Relaxed structures: YbBr2

In YbBr2, one Br atom in 16 (4-fold site) was replaced by S, Cl or Se. All runs used one cell of 24 atoms, in which the atoms and the lattice relaxed.

YbBr2 (Pbca), relaxed in r2SCAN+D4:
{"group": "Pbca", "cell": {"a": 7.022, "b": 13.614, "c": 7.293}, "sites": [["Br", "8c", 0.0059, 0.0331, 0.7329], ["Br", "8c", 0.1572, 0.7051, 0.3896], ["Yb", "8c", 0.2244, 0.1103, 0.0508]]}

Cl substituting for Br (4-fold site) in YbBr2 (Pbca), 1 in 16, relaxed in HSE06 (doubtful: two programs disagree under PBEsol):
24
Lattice="-7.1316 0.0095 0.0188 0.0221 0.0139 -7.3625 0.0184 -13.975 0.0232" pbc="T T T"
Yb -5.202 -8.49 -6.956
Yb -5.462 -1.558 -7.014
Br -2.5 -9.834 -6.495
Br -0.994 -2.914 -6.496
Br -3.539 -13.552 -5.593
Cl -7.102 -6.64 -5.54
Br 0.026 -13.564 -5.405
Br -3.526 -6.53 -5.407
Br -6.055 -9.836 -4.478
Br -4.6 -2.882 -4.521
Yb -1.593 -8.505 -4.026
Yb -1.916 -1.564 -4.022
Yb -5.54 -5.43 -3.369
Yb -5.155 -12.382 -3.301
Br -2.474 -11.058 -2.819
Br -1.057 -4.122 -2.834
Br -3.593 -7.394 -1.937
Br -7.098 -0.392 -1.925
Br -0.017 -7.382 -1.68
Br -3.528 -0.393 -1.734
Br -4.602 -4.103 -0.86
Br -6.054 -11.06 -0.804
Yb -1.601 -12.384 -0.322
Yb -1.911 -5.449 -0.31

Cl substituting for Br (4-fold site) in YbBr2 (Pbca), 1 in 16, relaxed in PBEsol (doubtful: two programs disagree under PBEsol):
24
Lattice="-6.9195 0.0084 0.0203 0.0235 0.0128 -7.2001 0.0163 -13.4332 0.0215" pbc="T T T"
Yb -5.022 -8.12 -6.771
Yb -5.322 -1.475 -6.822
Br -2.358 -9.421 -6.401
Br -1.037 -2.766 -6.401
Br -3.454 -12.969 -5.497
Cl -6.875 -6.331 -5.455
Br 0.006 -12.981 -5.257
Br -3.399 -6.214 -5.255
Br -4.535 -2.738 -4.365
Br -5.804 -9.423 -4.334
Yb -1.522 -8.143 -3.971
Yb -1.881 -1.474 -3.965
Yb -5.403 -5.258 -3.265
Yb -4.977 -11.93 -3.191
Br -2.328 -10.66 -2.803
Br -1.099 -3.997 -2.817
Br -3.507 -7.165 -1.921
Br -6.863 -0.434 -1.907
Br -3.399 -0.437 -1.664
Br -0.037 -7.164 -1.625
Br -4.541 -3.983 -0.793
Br -5.8 -10.66 -0.737
Yb -1.527 -11.928 -0.349
Yb -1.872 -5.271 -0.332

Cl substituting for Br (4-fold site) in YbBr2 (Pbca), 1 in 16, relaxed in r2SCAN (doubtful: two programs disagree under PBEsol):
24
Lattice="-7.0247 0.0084 0.0177 0.0209 0.0132 -7.2867 0.0162 -13.6719 0.0221" pbc="T T T"
Yb -5.106 -8.28 -6.865
Yb -5.402 -1.507 -6.918
Br -2.407 -9.603 -6.457
Br -1.038 -2.833 -6.458
Br -3.504 -13.215 -5.554
Cl -6.981 -6.458 -5.503
Br 0.007 -13.226 -5.332
Br -3.456 -6.345 -5.335
Br -5.909 -9.605 -4.405
Br -4.591 -2.802 -4.442
Yb -1.55 -8.298 -4.007
Yb -1.908 -1.51 -4.004
Yb -5.481 -5.337 -3.314
Yb -5.059 -12.134 -3.244
Br -2.381 -10.836 -2.819
Br -1.101 -4.052 -2.835
Br -3.556 -7.277 -1.934
Br -6.974 -0.427 -1.923
Br -3.458 -0.429 -1.699
Br -0.034 -7.268 -1.649
Br -5.906 -10.837 -0.769
Br -4.597 -4.037 -0.823
Yb -1.557 -12.135 -0.343
Yb -1.902 -5.352 -0.33

Cl substituting for Br (4-fold site) in YbBr2 (Pbca), 1 in 16, relaxed in r2SCAN+D4:
24
Lattice="-6.9895 0.0069 0.0186 0.0217 0.0123 -7.2664 0.0133 -13.5776 0.0204" pbc="T T T"
Yb -5.382 -1.493 -6.894
Yb -5.075 -8.22 -6.845
Br -2.378 -9.531 -6.451
Br -1.052 -2.806 -6.448
Br -3.493 -13.112 -5.546
Cl -6.948 -6.399 -5.5
Br 0.002 -13.12 -5.311
Br -3.439 -6.29 -5.313
Br -5.864 -9.532 -4.387
Br -4.586 -2.776 -4.417
Yb -1.538 -8.236 -4
Yb -1.903 -1.496 -3.996
Yb -5.456 -5.305 -3.301
Yb -5.031 -12.058 -3.233
Br -2.354 -10.77 -2.821
Br -1.112 -4.033 -2.836
Br -3.541 -7.241 -1.934
Br -6.936 -0.44 -1.923
Br -3.437 -0.442 -1.686
Br -0.038 -7.233 -1.644
Br -5.86 -10.771 -0.757
Br -4.593 -4.02 -0.811
Yb -1.547 -12.055 -0.346
Yb -1.894 -5.322 -0.329
